Relaxed structures: BaS

In BaS, every S atom was replaced by Se or Te. Each began in the structure of BaS, and the atoms and the lattice relaxed within its symmetry.

BaS (Fm-3m), relaxed in PW91 (GPAW):
{"group": "Fm-3m", "cell": {"a": 6.436}, "sites": [["Ba", "4a", 0, 0, 0], ["S", "4b", 0, 0, 0.5]]}

BaS (Fm-3m), relaxed in rSCAN (VASP):
{"group": "Fm-3m", "cell": {"a": 6.415}, "sites": [["Ba", "4a", 0, 0, 0], ["S", "4b", 0, 0, 0.5]]}

BaSe (Fm-3m), relaxed in PW91 (GPAW):
{"group": "Fm-3m", "cell": {"a": 6.661}, "sites": [["Ba", "4a", 0, 0, 0], ["Se", "4b", 0, 0, 0.5]]}

BaSe (Fm-3m), relaxed in PBE+D3(BJ) (CP2K):
{"group": "Fm-3m", "cell": {"a": 6.635}, "sites": [["Ba", "4a", 0, 0, 0], ["Se", "4b", 0, 0, 0.5]]}

BaSe (Fm-3m), held on the lattice of BaS, relaxed in PW91 (GPAW):
{"group": "Fm-3m", "cell": {"a": 6.436}, "sites": [["Ba", "4a", 0, 0, 0], ["Se", "4b", 0, 0, 0.5]]}

BaSe (Fm-3m), held on the lattice of BaS, relaxed in rSCAN (VASP):
{"group": "Fm-3m", "cell": {"a": 6.416}, "sites": [["Ba", "4a", 0, 0, 0], ["Se", "4b", 0, 0, 0.5]]}

BaSe (Fm-3m), held on the lattice of BaS, relaxed in PBE+D3(BJ) (CP2K):
{"group": "Fm-3m", "cell": {"a": 6.416}, "sites": [["Ba", "4a", 0, 0, 0], ["Se", "4b", 0, 0, 0.5]]}
